Relaxed structures: Fe2P2O7

In Fe2P2O7, one Fe atom in 6 was replaced by Mg, Cr or Ag. All runs used one cell of 33 atoms, in which the atoms and the lattice relaxed.

Fe2P2O7 (C2/m), spin-polarized, relaxed in optB88-vdW (SIESTA):
{"group": "C2/m", "cell": {"a": 6.587, "b": 8.112, "c": 4.691, "beta": 101.18}, "sites": [["Fe", "4g", 0, 0.3276, 0], ["O", "2c", 0, 0, 0.5], ["O", "4i", 0.1255, 0.5, 0.3031], ["O", "8j", 0.2322, 0.1584, 0.2211], ["P", "4i", 0.2194, 0, 0.402]]}

Ag substituting for Fe in Fe2P2O7 (C2/m), 1 in 6, spin-polarized, relaxed in r2SCAN (VASP):
{"group": "C2", "cell": {"a": 12.215, "b": 8.447, "c": 7.133, "beta": 96.08}, "sites": [["Ag", "2b", 0, 0.7324, 0.5], ["Fe", "2b", 0, 0.1332, 0.5], ["Fe", "4c", 0.1741, 0.6221, 0.1509], ["Fe", "4c", 0.1767, 0.2523, 0.1746], ["O", "2a", 0, 0.9313, 0], ["O", "4c", 0.0037, 0.297, 0.2883], ["O", "4c", 0.0205, 0.5897, 0.2173], ["O", "4c", 0.0538, 0.958, 0.6807], ["O", "4c", 0.1222, 0.4209, 0.9747], ["O", "4c", 0.1393, 0.5014, 0.6419], ["O", "4c", 0.166, 0.7867, 0.9223], ["O", "4c", 0.1687, 0.091, 0.3777], ["O", "4c", 0.171, 0.0841, 0.953], ["O", "4c", 0.2083, 0.7982, 0.3433], ["O", "4c", 0.2242, 0.4432, 0.355], ["P", "4c", 0.0552, 0.447, 0.7848], ["P", "4c", 0.1015, 0.9409, 0.8826], ["P", "4c", 0.2457, 0.9517, 0.4323]]}

Ag substituting for Fe in Fe2P2O7 (C2/m), 1 in 6, spin-polarized, relaxed in PBEsol (VASP):
{"group": "C2", "cell": {"a": 12.285, "b": 8.235, "c": 7.2, "beta": 94.43}, "sites": [["Ag", "2b", 0, 0.7384, 0.5], ["Fe", "2b", 0, 0.127, 0.5], ["Fe", "4c", 0.1713, 0.2651, 0.1738], ["Fe", "4c", 0.1785, 0.6101, 0.151], ["O", "2a", 0, 0.9148, 0], ["O", "4c", 0.0058, 0.2963, 0.2868], ["O", "4c", 0.0236, 0.5982, 0.2213], ["O", "4c", 0.0562, 0.9608, 0.6844], ["O", "4c", 0.1197, 0.4249, 0.9685], ["O", "4c", 0.1383, 0.507, 0.6371], ["O", "4c", 0.1668, 0.094, 0.382], ["O", "4c", 0.1686, 0.0848, 0.9595], ["O", "4c", 0.1694, 0.7792, 0.9173], ["O", "4c", 0.2109, 0.7937, 0.3363], ["O", "4c", 0.2278, 0.439, 0.3579], ["P", "4c", 0.0535, 0.4521, 0.7816], ["P", "4c", 0.1026, 0.9363, 0.8843], ["P", "4c", 0.2443, 0.9511, 0.4298]]}
